Relaxed structures: In4N2PAs

In In4N2PAs, a fraction x of the As atoms was replaced by Sb. Every composition used one cell of 16 atoms with 2 of these sites, and the atoms and the lattice relaxed.

In4N2PAs (P1), relaxed in r2SCAN (VASP):
16
Lattice="-6.5666 1.9321 -0.0314 -0.0023 7.7205 0.0016 1.1601 3.8585 -6.6097" pbc="T T T"
In -4.554 7.719 -5.394
In -4.555 11.579 -5.393
N -2.421 7.721 -4.99
N -2.422 11.581 -4.99
In -2.066 5.791 -3.777
In -2.067 9.651 -3.776
As 0.515 5.79 -3.317
As 0.513 9.65 -3.317
In -5.112 5.791 -1.996
In -5.113 9.652 -1.995
N -2.973 1.931 -1.65
N -2.974 5.792 -1.65
In -2.564 3.862 -0.456
In -2.566 7.722 -0.455
P -0.043 3.859 -0.006
P -0.044 7.719 -0.005

In4N2PAs (P1), relaxed in PBEsol (VASP):
16
Lattice="-6.5761 1.9153 -0.0436 -0.0007 7.6589 0.0007 1.1504 3.8288 -6.5696" pbc="T T T"
In -4.554 7.658 -5.371
In -4.555 11.488 -5.371
N -2.429 7.66 -4.967
N -2.429 11.489 -4.967
In -2.087 5.745 -3.761
In -2.088 9.574 -3.761
As 0.498 5.743 -3.301
As 0.498 9.572 -3.301
In -5.105 5.743 -1.988
In -5.106 9.573 -1.987
N -2.975 1.916 -1.646
N -2.975 5.745 -1.645
In -2.574 3.83 -0.459
In -2.575 7.66 -0.459
P -0.053 3.829 -0.008
P -0.053 7.658 -0.008

In8N4P2SbAs (P1), relaxed in PBEsol (VASP):
16
Lattice="-6.6984 1.9063 -0.0761 0.0046 7.6413 -0.0028 1.1435 3.8238 -6.642" pbc="T T T"
In -4.591 7.646 -5.535
In -4.662 11.46 -5.459
N -2.485 7.653 -5.07
N -2.528 11.448 -5.061
In -2.286 5.727 -3.849
In -2.15 9.554 -3.828
Sb 0.439 5.737 -3.35
As 0.493 9.551 -3.344
In -5.159 5.657 -1.959
In -5.129 9.623 -1.968
N -3.003 1.92 -1.673
N -3.033 5.715 -1.663
In -2.586 3.816 -0.476
In -2.626 7.639 -0.479
P -0.054 3.828 -0.003
P -0.051 7.637 -0.016

In4N2PSb (P1), relaxed in r2SCAN (VASP):
16
Lattice="-6.7856 1.9149 -0.0946 0.0005 7.6618 -0.0007 1.1393 3.8316 -6.828" pbc="T T T"
In -4.701 7.662 -5.694
In -4.701 11.493 -5.695
N -2.576 7.661 -5.241
N -2.576 11.492 -5.241
In -2.318 5.746 -3.978
In -2.318 9.577 -3.978
Sb 0.448 5.748 -3.444
Sb 0.449 9.579 -3.444
In -5.184 5.747 -1.951
In -5.184 9.578 -1.951
N -3.052 1.914 -1.708
N -3.052 5.745 -1.709
In -2.62 3.83 -0.497
In -2.62 7.661 -0.498
P -0.042 3.831 -0.011
P -0.042 7.662 -0.011

In4N2PSb (P1), relaxed in PBEsol (VASP):
16
Lattice="-6.7992 1.8957 -0.1121 -0.0021 7.5758 -0.0007 1.1217 3.7883 -6.7718" pbc="T T T"
In -4.712 7.577 -5.661
In -4.713 11.365 -5.661
N -2.592 7.578 -5.211
N -2.593 11.366 -5.211
In -2.35 5.685 -3.952
In -2.351 9.472 -3.953
Sb 0.421 5.679 -3.419
Sb 0.42 9.467 -3.419
In -5.182 5.682 -1.938
In -5.183 9.47 -1.938
N -3.053 1.896 -1.71
N -3.054 5.684 -1.711
In -2.632 3.79 -0.5
In -2.633 7.578 -0.5
P -0.057 3.787 -0.012
P -0.058 7.575 -0.012
